Cubic MnSb2 from first principles

The starting structure is a calculated one from the Alexandria database (agm005509288).

We optimised the atoms and lattice with plane-wave PBEsol, keeping the symmetry. We then ran the hybrid HSE06 on the result. For comparison we relaxed it with the machine-learned potential SevenNet-0.

Computing times, on virtual CPUs of a shared Intel Xeon server
Method | k-points | One run
PBEsol | 5×5×5 | 80 s on 1 CPU
r2SCAN | 5×5×5 | 69 s on 1 CPU
HSE06 | 5×5×5 | 65 s on 16 CPUs
SevenNet-0 | n/a | under 1 s on 1 CPU
PBEsol+DMFT (w2dynamics) | 6×6×6 | not given
One run is the wall time to compute the 12-atom cell from scratch, at fixed geometry with those k-points, plus any analysis of its bands, orbitals and charges, which differs between methods. DMFT's k-points and times are for primitive cells, which can have fewer atoms, and one run covers its bands and all the iterations of its loop.

The formation energy's elemental references include antiferromagnetic fcc Mn. HSE06 tends to make a metal's bands too wide and its moments too large, so a GGA is often nearer to measurement. Bulk MnSb2 was computed with parallel spins. At its relaxed geometry under PBEsol, the lower of two antiparallel starts ends about 25 meV per magnetic atom higher, and no other order was tried.

The crystal is cubic (Pa-3). Its primitive cell in extended XYZ format, in Å:
12
Lattice="6.469 0 0 0 6.469 0 0 0 6.469" pbc="T T T"
Mn 0 0 0
Mn 3.234 0 3.234
Mn 3.234 3.234 0
Mn 0 3.234 3.234
Sb 2.406 2.406 2.406
Sb 4.063 4.063 4.063
Sb 0.829 4.063 5.64
Sb 5.64 2.406 0.829
Sb 5.64 0.829 4.063
Sb 0.829 5.64 2.406
Sb 4.063 5.64 0.829
Sb 2.406 0.829 5.64

Property | PBEsol | HSE06 | SevenNet-0
Formation energy (eV/atom) | 0.102 | n/a | 0.004
Spin moment per atom (μB) | 1.02 | 1.02 | n/a
Volume per atom (Å³) | 22.56 | n/a | 21.35
Bulk modulus (GPa) | 70 | n/a | 55

It has no band gap in PBEsol, and the states at the Fermi level are mainly Mn d and Sb p. It has none in HSE06 either. r2SCAN in a DFT program disagrees on the volume per atom, giving 24.22 Å³. Dynamical mean-field theory (PBEsol+DMFT in w2dynamics; U = 6 eV and J = 0.76 eV on Mn d; a static U of 2 eV on Sb p) describes the paramagnet at 600 K. Such results depend on U and J, and some true Mott insulators stay metals. The paramagnet is a metal whose carriers scatter strongly off the large moments of Mn, so no mass enhancement is given. It has unscreened d moments of up to 3.2 μB.

A sample of this composition has been made, with a cell that fits Pnnm (Xu et al., 2026).

At 0 K, PBEsol finds no imaginary vibration at the zone centre. In PBEsol it is unstable against its elements.